Relaxed structures: MgCdZn2Te4

Biaxial strain was applied to MgCdZn2Te4 in the (001) plane. Positive strain is tensile. Indices refer to the conventional cell of the ordered crystal (Pm). The atoms and the rest of the lattice relaxed, so that the only stress is the imposed one.

MgCdZn2Te4 (Pm), -0.75% biaxial strain in the (001) plane, relaxed in PBE (VASP):
{"group": "Pm", "cell": {"a": 6.314, "b": 4.46, "c": 9.098, "beta": 90.03}, "sites": [["Cd", "1a", 0.9973, 0, 0.0067], ["Mg", "1b", 0.4993, 0.5, 0.7421], ["Te", "1a", 0.7353, 0, 0.2621], ["Te", "1a", 0.7626, 0, 0.738], ["Te", "1b", 0.2368, 0.5, 0.491], ["Te", "1b", 0.2744, 0.5, 0.0084], ["Zn", "1a", 0.9977, 0, 0.4931], ["Zn", "1b", 0.4966, 0.5, 0.2585]]}

MgCdZn2Te4 (Pm), -1.5% biaxial strain in the (001) plane, relaxed in PBE (VASP):
{"group": "Pm", "cell": {"a": 6.266, "b": 4.426, "c": 9.155, "beta": 90.03}, "sites": [["Cd", "1a", 0.9953, 0, 0.0065], ["Mg", "1b", 0.4973, 0.5, 0.7424], ["Te", "1a", 0.7367, 0, 0.2622], ["Te", "1a", 0.7636, 0, 0.7379], ["Te", "1b", 0.2382, 0.5, 0.4908], ["Te", "1b", 0.2758, 0.5, 0.0086], ["Zn", "1a", 0.9971, 0, 0.4934], ["Zn", "1b", 0.496, 0.5, 0.2582]]}

MgCdZn2Te4 (Pm), -2.25% biaxial strain in the (001) plane, relaxed in PBE (VASP):
{"group": "Pm", "cell": {"a": 6.218, "b": 4.392, "c": 9.215, "beta": 90.04}, "sites": [["Cd", "1a", 0.9934, 0, 0.0064], ["Mg", "1b", 0.4954, 0.5, 0.7425], ["Te", "1a", 0.738, 0, 0.2623], ["Te", "1a", 0.7649, 0, 0.7379], ["Te", "1b", 0.2397, 0.5, 0.4906], ["Te", "1b", 0.2775, 0.5, 0.0087], ["Zn", "1a", 0.9961, 0, 0.4937], ["Zn", "1b", 0.4951, 0.5, 0.2579]]}

MgCdZn2Te4 (Pm), -2.25% biaxial strain in the (001) plane, other dimensions held, relaxed in PBE (VASP):
{"group": "Pm", "cell": {"a": 6.218, "b": 4.392, "c": 9.044, "beta": 90.03}, "sites": [["Cd", "1a", 0.9952, 0, 0.0064], ["Mg", "1b", 0.4973, 0.5, 0.7422], ["Te", "1a", 0.7362, 0, 0.2623], ["Te", "1a", 0.7632, 0, 0.7376], ["Te", "1b", 0.2378, 0.5, 0.491], ["Te", "1b", 0.2761, 0.5, 0.0086], ["Zn", "1a", 0.9976, 0, 0.4931], ["Zn", "1b", 0.4964, 0.5, 0.2586]]}
